KTiF2Cl2 (P4/mmm)

The starting structure is a calculated one, made by putting other elements into a structure from the Materials Project or the Crystallography Open Database and relaxing it with the learned potential PET-OMat.

Method
We optimised the atoms and lattice with plane-wave r2SCAN in VASP, keeping the symmetry. For comparison we relaxed it with PBEsol (Quantum ESPRESSO) and the machine-learned potential MACE-MPA-0.

Computing times, on virtual CPUs of a shared AMD EPYC server
Method | k-points | One run
r2SCAN (VASP) | 10×10×5 | not given
r2SCAN (GPAW) | 10×10×5 | 4.9 min on 8 CPUs
PBEsol (Quantum ESPRESSO) | 10×10×5 | not given
mBEEF (VASP) | 10×10×5 | not given
HSE06 (VASP) | 6×6×3 | not given
MACE-MPA-0 | n/a | under 1 s on 1 CPU
PBEsol+DMFT (w2dynamics) | 10×10×6 | not given
One run is the wall time to compute the 6-atom cell from scratch, at fixed geometry with those k-points, plus any analysis of its bands, orbitals and charges, which differs between methods. DMFT's k-points and times are for primitive cells, which can have fewer atoms, and one run covers its bands and all the iterations of its loop.

r2SCAN tends to overstate a metal's moments. The density of states is a broadened average over interpolated bands, and can be 20% or more from the value at the Fermi level itself. Bulk KTiF2Cl2 was computed with parallel spins. At its relaxed geometry under PBEsol, one antiparallel start ends about 170 meV per magnetic atom higher, and no other order was tried. That test may not hold for r2SCAN, which finds much larger moments.

Structure
data_KTiF2Cl2
_symmetry_space_group_name_H-M 'P4/mmm'
_symmetry_Int_Tables_number 123
_cell_length_a 3.919
_cell_length_b 3.919
_cell_length_c 8.237
_cell_angle_alpha 90
_cell_angle_beta 90
_cell_angle_gamma 90
loop_
_atom_site_label
_atom_site_fract_x
_atom_site_fract_y
_atom_site_fract_z
F1 0 0.5 0.5
Cl1 0.5 0.5 0.2042
K1 0 0 0
Ti1 0.5 0.5 0.5

Properties
Property | r2SCAN | PBEsol | MACE-MPA-0
Formation energy (eV/atom) | −2.806 | −2.547 | n/a
Spin moment per atom (μB) | 0.17 | 0.17 | n/a
Volume per atom (Å³) | 21.08 | 20.57 | 21.73
Bulk modulus (GPa) | n/a | n/a | 46
Density of states at E_F (states/eV per atom) | 0.36 | 0.40 | n/a

It has no band gap in r2SCAN, and the states at the Fermi level are mainly Ti d. Dynamical mean-field theory (PBEsol+DMFT in w2dynamics; U = 4.6 eV and J = 0.57 eV on Ti d; a static U of 4 eV on Cl p and 12 eV on F p) describes the paramagnet at 600 K. Such results depend on U and J, and a gap is typically 0.6 eV off. The paramagnet is an insulator, whose states are 90% Ti d just below the gap and 97% just above. It has a gap of about 1.4 eV and unscreened d moments of up to 1.0 μB.

Stability
At 0 K, MACE-MPA-0 finds it unstable, with imaginary vibration in a supercell of 24 atoms (down to 35i cm⁻¹).